Crystal record: Sc5InY2N8 (Pm)

This crystal was modelled from Sc3AlN4 (P21/m; itself made from ScN by substitution) by replacing Al by Y, then replacing 16.7% of the Sc by In in an ordered pattern.

r2SCAN: meta-GGA DFT (VASP), gave the structure
PBEsol: plane-wave DFT (VASP), relaxed for itself
PET-OMat-S: machine-learned potential, relaxed for itself

Computing times, on virtual CPUs of a shared server
Method | k-points | One run
r2SCAN (VASP) | 5×8×3 | 3.8 min on 6 CPUs
PBEsol (VASP) | 5×8×3 | 4 min on 4 CPUs
PET-OMat-S | n/a | under 1 s on 1 CPU
One run is the wall time to compute the 16-atom cell from scratch, at fixed geometry with those k-points, plus any analysis of its bands, orbitals and charges, which differs between methods.

Property | r2SCAN | PBEsol | PET-OMat-S
Band gap (eV) | 0.81 | 0.31 | n/a
Formation energy (eV/atom) | −1.838 | −1.712 | −1.603
Volume per atom (Å³) | 12.42 | 12.15 | 12.52
Bulk modulus (GPa) | n/a | n/a | 176

In r2SCAN the gap is direct; the valence edge is mainly N p; the conduction edge is mainly Sc d and Y d. mBJ in the program VASP has no result, as it failed a test of convergence.

At 0 K, PET-OMat-S finds no imaginary vibration in a supercell of 32 atoms. Its r2SCAN energy of mixing from Sc3YN4 and In3YN4 in the P21/m structure is +13 meV/atom.

The crystal is monoclinic (Pm). Its primitive cell in POSCAR format:
Sc5InY2N8
1.0
5.687 0 -0.0159
0 3.2774 0
-1.8429 0 10.6697
N Y In Sc
8 2 1 5
Direct
0.2372 0.75 0.503
0.9869 0.25 0.2485
0.7418 0.75 0.9959
0.4934 0.25 0.7569
0.7634 0.25 0.4975
0.5172 0.75 0.2444
0.2507 0.25 0.9962
0.0068 0.75 0.7563
0.6272 0.75 0.6296
0.3716 0.25 0.3699
0.1224 0.75 0.1208
0.8789 0.25 0.8793
0.1244 0.25 0.628
0.8753 0.75 0.3741
0.6296 0.25 0.1223
0.3732 0.75 0.8774